Orthorhombic Pr4Ni13B4 from first principles

The starting structure is that of Tb4Ni13C4 (Cmmm), with Tb replaced by Pr, and C replaced by B.

VASP relaxed the atoms and the lattice in PBE, with PBE PAW potentials (B, Ni_pv, Pr_3), a 520 eV cutoff, Gaussian smearing of 0.1 eV and 3×3×7 k-points along the computed cell's own vectors. The spins are collinear and spin–orbit coupling is left out, so no moment has an orbital part. An atom's moment is the part within a sphere round it, so the atoms' moments needn't add up to the cell's.

Computing times, on virtual CPUs of a shared Intel Xeon server
Method | k-points | Work | Runs | Total CPU time
PBE (VASP) | 3×3×7 | 1 cell of 21 atoms, relaxed | 4 | 4.5 h
A total includes any relaxation, mostly from another method's geometry, and further runs for band edges, spin states, other properties or references, whose cells and meshes can differ.

The 4f electrons of Pr are frozen in the core, as in Pr³⁺, so no computed moment includes theirs. By Hund's rules the free ion has 3.2 μB, from spin and orbit together, and a crystal's field can lower that. The PBE formation energy is against the pure elements, each relaxed by the same method, and has no fitted corrections. In a test on known compounds, such values lay typically 0.05 eV per atom from measured enthalpies, and over 0.18 in one case of ten. It doesn't show whether the crystal is stable against other compounds.

Property | Method and value
Net spin moment of the 21-atom cell, without the 4f electrons of Pr | PBE gives 0.00 μB
Formation energy | PBE gives −0.312 eV/atom
Volume | PBE gives 14.13 Å³ per atom

In PBE the state given has no atom with a moment of 0.1 μB or more, and no gap or one of under 0.1 eV. Its spins started with sizes of 1.5 μB on Ni. The crystal was first relaxed from a start with parallel spins, and two other patterns of signs were then tried at that geometry. Both ended with much the same moments as the first. An order that wasn't tried may lie lower. The relaxation kept the symmetry of the atoms and their starting spins. Any distortions of under 0.02 Å were then averaged out.

The crystal is orthorhombic, Cmmm (No. 65), with a = 12.201 Å, b = 12.261 Å, c = 3.967 Å. These and the sites are of the conventional cell, and the computed one has 21 atoms.

Element | Site | Position | Spin moment in PBE, without the 4f electrons of Pr (μB)
B | 4i | 0, 0.4351, 0 | 0.00
B | 4e | 1/4, 1/4, 0 | 0.00
Ni | 4f | 1/4, 1/4, 1/2 | 0.00
Ni | 2a | 0, 0, 0 | 0.00
Ni | 8p | 0.1074, 0.3168, 0 | 0.00
Ni | 8p | 0.1784, 0.1062, 0 | 0.00
Ni | 4h | 0.1203, 0, 1/2 | 0.00
Pr | 4j | 0, 0.1928, 1/2 | 0.00
Pr | 4h | 0.3445, 0, 1/2 | 0.00